Relaxed structures: CeTeCl

The outermost plane of Te on both faces of a (001) film of CeTeCl was replaced by O, S or Se. The film has 6 atoms in its cell. They relaxed, at the in-plane lattice that an earlier step gave it.

A (001) film of CeTeCl, about 8 Å thick, spin-polarized, relaxed in PBEsol (our DFT code):
6
Lattice="4.4062 0 0 0 4.4062 0 0 0 18.9085" pbc="T T F"
Te 2.203 0 6.426
Ce 0 2.203 7.519
Cl 0 0 9.454
Cl 2.203 2.203 9.454
Ce 2.203 0 11.39
Te 0 2.203 12.482

A (001) film of CeTeCl, about 8 Å thick, spin-polarized, relaxed in r2SCAN (VASP):
6
Lattice="4.4062 0 0 0 4.4062 0 0 0 18.9085" pbc="T T F"
Te 2.203 0 6.303
Ce 0 2.203 7.463
Cl 0 0 9.454
Cl 2.203 2.203 9.454
Ce 2.203 0 11.445
Te 0 2.203 12.605

A (001) film of CeTeCl, about 8 Å thick, with O for the outermost Te, spin-polarized, relaxed in PBEsol (our DFT code):
6
Lattice="4.4062 0 0 0 4.4062 0 0 0 19.056" pbc="T T F"
O 2.203 0 7.247
Ce 0 2.203 7.695
Cl 0 0 9.528
Cl 2.203 2.203 9.528
Ce 2.203 0 11.361
O 0 2.203 11.809

A (001) film of CeTeCl, about 8 Å thick, with O for the outermost Te, spin-polarized, relaxed in r2SCAN (VASP):
6
Lattice="4.4062 0 0 0 4.4062 0 0 0 19.056" pbc="T T F"
O 2.203 0 7.13
Ce 0 2.203 7.611
Cl 0 0 9.528
Cl 2.203 2.203 9.528
Ce 2.203 0 11.445
O 0 2.203 11.926

A (001) film of CeTeCl, about 8 Å thick, with S for the outermost Te, spin-polarized, relaxed in PBEsol (our DFT code):
6
Lattice="4.4062 0 0 0 4.4062 0 0 0 19.056" pbc="T T F"
S 2.203 0 6.886
Ce 0 2.203 7.596
Cl 0 0 9.528
Cl 2.203 2.203 9.528
Ce 2.203 0 11.46
S 0 2.203 12.17

A (001) film of CeTeCl, about 8 Å thick, with S for the outermost Te, spin-polarized, relaxed in r2SCAN (VASP):
6
Lattice="4.4062 0 0 0 4.4062 0 0 0 19.056" pbc="T T F"
S 2.203 0 6.791
Ce 0 2.203 7.537
Cl 0 0 9.528
Cl 2.203 2.203 9.528
Ce 2.203 0 11.519
S 0 2.203 12.265

A (001) film of CeTeCl, about 8 Å thick, with Se for the outermost Te, spin-polarized, relaxed in PBEsol (our DFT code):
6
Lattice="4.4062 0 0 0 4.4062 0 0 0 19.056" pbc="T T F"
Se 2.203 0 6.758
Ce 0 2.203 7.588
Cl 0 0 9.528
Cl 2.203 2.203 9.528
Ce 2.203 0 11.468
Se 0 2.203 12.298

A (001) film of CeTeCl, about 8 Å thick, with Se for the outermost Te, spin-polarized, relaxed in r2SCAN (VASP):
6
Lattice="4.4062 0 0 0 4.4062 0 0 0 19.056" pbc="T T F"
Se 2.203 0 6.659
Ce 0 2.203 7.531
Cl 0 0 9.528
Cl 2.203 2.203 9.528
Ce 2.203 0 11.525
Se 0 2.203 12.396
